Relaxed structures: Hf5CN4

Biaxial strain was applied to Hf5CN4 in the (0001) plane. Positive strain is tensile. Indices refer to the conventional cell of the ordered crystal (R-3m). On the cubic axes of the simpler crystal in which C and N aren't told apart, (0001) is of the type {111}. The atoms and the rest of the lattice relaxed, so that the only stress is the imposed one.

Hf5CN4 (R-3m), -1.5% biaxial strain in the (0001) plane, relaxed in PBE (VASP):
{"group": "R-3m", "cell": {"a": 3.176, "c": 39.935}, "sites": [["C", "3b", 0, 0, 0.5], ["Hf", "3a", 0, 0, 0], ["Hf", "6c", 0, 0, 0.1996], ["Hf", "6c", 0, 0, 0.3995], ["N", "6c", 0, 0, 0.0988], ["N", "6c", 0, 0, 0.3001]]}

Hf5CN4 (R-3m), +1.5% biaxial strain in the (0001) plane, relaxed in PBE (VASP):
{"group": "R-3m", "cell": {"a": 3.273, "c": 39.041}, "sites": [["C", "3b", 0, 0, 0.5], ["Hf", "3a", 0, 0, 0], ["Hf", "6c", 0, 0, 0.1997], ["Hf", "6c", 0, 0, 0.3994], ["N", "6c", 0, 0, 0.0984], ["N", "6c", 0, 0, 0.3001]]}

Hf5CN4 (R-3m), +3% biaxial strain in the (0001) plane, relaxed in PBE (VASP):
{"group": "R-3m", "cell": {"a": 3.321, "c": 38.643}, "sites": [["C", "3b", 0, 0, 0.5], ["Hf", "3a", 0, 0, 0], ["Hf", "6c", 0, 0, 0.1997], ["Hf", "6c", 0, 0, 0.3993], ["N", "6c", 0, 0, 0.0983], ["N", "6c", 0, 0, 0.3001]]}

Hf5CN4 (R-3m), +3% biaxial strain in the (0001) plane, other dimensions held, relaxed in PBE (VASP):
{"group": "R-3m", "cell": {"a": 3.321, "c": 39.467}, "sites": [["C", "3b", 0, 0, 0.5], ["Hf", "3a", 0, 0, 0], ["Hf", "6c", 0, 0, 0.1995], ["Hf", "6c", 0, 0, 0.3993], ["N", "6c", 0, 0, 0.0983], ["N", "6c", 0, 0, 0.3001]]}
